Cubic Zr2MoAu from first principles

Zr2MoAu was built from Ti2MoAu (Fm-3m) by replacing Ti by Zr.

How was it computed?
r2SCAN: meta-GGA DFT (our DFT code), gave the structure
HSE06: hybrid DFT (our DFT code), relaxed for itself

Computing times, on virtual CPUs of a shared AMD EPYC server
Method | k-points | One run
r2SCAN (our DFT code) | 10×10×10 | 14 s on 1 CPU
r2SCAN-L (VASP) | 10×10×10 | not given
MS2 (GPAW) | 10×10×10 | not given
HSE06 (our DFT code) | 8×8×8 | 27 s on 4 CPUs
One run is the wall time to compute the 4-atom cell from scratch, at fixed geometry with those k-points, plus any analysis of its bands, orbitals and charges, which differs between methods.

The plasma energy is the unscreened one, from the bands' slopes on the Fermi surface, which was sampled on a fine grid of its own, and not on the k-mesh. It is not the plasmon's energy, which is shifted by transitions between bands. Among metals that have been measured, Drude fits to optical data mostly come within 10% of such values for simple and noble metals. They are up to about 40% lower for transition metals and their compounds, and lower still for strongly correlated ones. Spin-orbit coupling can matter with Au: in tests on metals with 5d elements, it lowered the plasma energy by 5% typically and 17% at most. The resistivity is only the part that phonons cause in a perfect, ordered crystal, by the Boltzmann equation with harmonic phonons and no thermal expansion. In tests, half of 74 compounds measured 1.1 to 2 times r2SCAN's value, or 1.2 to 2.1 times PBEsol's, in part from their defects. A quarter measured more, carbides often several times as much, and a few about a third less than was computed. Spin-orbit coupling is left out, and can matter with Au: in tests with Ta, W, Re, Ir and Pt, leaving it out put the resistivity 4 to 36% low. HSE06 tends to make a metal's bands too wide and its moments too large, so a GGA is often nearer to measurement.

Where are the atoms?
Cubic, Fm-3m (No. 225), with a = 6.731 Å
Zr 8c (1/4, 1/4, 1/4)
Mo 4a (0, 0, 0)
Au 4b (0, 0, 1/2)

What does the calculation predict?
Formation energy (eV/atom): r2SCAN gives −0.274, HSE06 gives −0.241
Volume per atom (Å³): r2SCAN gives 19.06, HSE06 gives 18.93
Resistivity from phonons at 300 K (mean over directions), in μΩ cm: r2SCAN gives 20.8
Drude plasma energy (mean over directions), in eV: r2SCAN gives 4.88

It has no band gap in r2SCAN, and the states at the Fermi level are mainly Zr d and Mo d. It has none in HSE06 either.

What is known of its stability?
At 0 K, r2SCAN finds no imaginary vibration in a supercell of 256 atoms.